Crystal record: Sc2Fe4Al3B3 (Cmcm)

The starting structure is that of Sc2Mo4Al3C3 (Cmcm), with Mo replaced by Fe, and C replaced by B.

VASP relaxed the atoms and the lattice in PBE, with PBE PAW potentials (B, Al, Sc_sv, Fe_pv), a 520 eV cutoff, Gaussian smearing of 0.1 eV and 6×6×2 k-points along the computed cell's own vectors. The spins are collinear and spin–orbit coupling is left out, so no moment has an orbital part. An atom's moment is the part within a sphere round it, so the atoms' moments needn't add up to the cell's. In a test, such moments on V to Ni lay typically 0.2 to 0.4 μB from measured ordered moments. In a test, a search of spin orders like the one below ended with antiparallel spins for three in four known antiferromagnets, and with parallel ones for seven in eight ferromagnets.

Computing times, on virtual CPUs of a shared Intel Xeon server
Method | k-points | Work | Runs | Total CPU time
PBE (VASP) | 6×6×2 | 1 cell of 24 atoms, relaxed | 6 | 9.4 h
A total includes any relaxation, mostly from another method's geometry, and further runs for band edges, spin states, other properties or references, whose cells and meshes can differ.

The PBE formation energy is against the pure elements, each relaxed by the same method, and has no fitted corrections. In a test on known compounds, such values lay typically 0.05 eV per atom from measured enthalpies, and over 0.18 in one case of ten. It doesn't show whether the crystal is stable against other compounds.

The crystal is orthorhombic (Cmcm). Its 24-atom cell in extended XYZ format, in Å:
24
Lattice="4.5514 -2.6091 0 4.5514 2.6091 0 0 0 12.5044" pbc="T T T"
B 7.44 0 0
B 1.663 0 6.252
B 1.663 0 0
B 7.44 0 6.252
B 4.551 0 0
B 4.551 0 6.252
Al 4.551 0.872 3.126
Al 4.551 -0.872 9.378
Al 2.277 -0.422 3.126
Al 2.277 0.422 9.378
Al 6.826 -0.422 3.126
Al 6.826 0.422 9.378
Sc 4.551 -1.785 1.506
Sc 4.551 1.785 10.998
Sc 4.551 -1.785 4.746
Sc 4.551 1.785 7.759
Fe 5.998 -0.925 7.208
Fe 5.998 0.925 5.296
Fe 3.105 -0.925 11.549
Fe 3.105 0.925 0.956
Fe 3.105 0.925 5.296
Fe 3.105 -0.925 7.208
Fe 5.998 0.925 0.956
Fe 5.998 -0.925 11.549

Spin moments in μB, in the same order of atoms:
PBE: −0.05 0.05 −0.05 0.05 −0.05 0.05 0.00 0.00 0.00 0.00 0.00 0.00 −0.07 −0.07 0.07 0.07 −0.53 −0.53 0.53 0.53 −0.53 −0.53 0.53 0.53

Property | Method and value
Net spin moment of the 24-atom cell | PBE gives 0.01 μB
Formation energy | PBE gives −0.396 eV/atom
Volume | PBE gives 12.37 Å³ per atom

In PBE the state given has antiparallel spins that cancel, and no gap or one of under 0.1 eV. Its spins started with sizes of 3 μB on Fe. The crystal was first relaxed from a start with parallel spins, and two other patterns of signs were then tried at that geometry. The lower lay 2 meV per atom of Fe below the first state, so it was relaxed in its turn and is the one given. The first had parallel spins, with a net moment of 1.95 μB for this cell. So small a difference leaves the true order open. The relaxation kept the symmetry of the atoms and their starting spins. Any distortions of under 0.02 Å were then averaged out.